Relaxed structures: Cu2CdHfO4

In Cu2CdHfO4, every Cd atom was replaced by Mg, Zn or Ge. Each began in the structure of Cu2CdHfO4, and the atoms and the lattice relaxed within its symmetry.

Cu2CdHfO4 (P-3m1), spin-polarized, unstable to distortion according to a learned potential, relaxed in PBE (VASP):
{"group": "P-3m1", "cell": {"a": 3.429, "c": 11.363}, "sites": [["Cd", "1a", 0, 0, 0], ["Cu", "2d", "1/3", "2/3", 0.2604], ["Hf", "1b", 0, 0, 0.5], ["O", "2d", "1/3", "2/3", 0.1054], ["O", "2d", "1/3", "2/3", 0.4272]]}

Cu2MgHfO4 (P-3m1), held on the lattice of Cu2CdHfO4, relaxed in PBE (VASP):
{"group": "P-3m1", "cell": {"a": 3.429, "c": 11.363}, "sites": [["Cu", "2d", "1/3", "2/3", 0.249], ["Hf", "1b", 0, 0, 0.5], ["Mg", "1a", 0, 0, 0], ["O", "2d", "1/3", "2/3", 0.0924], ["O", "2d", "1/3", "2/3", 0.4231]]}
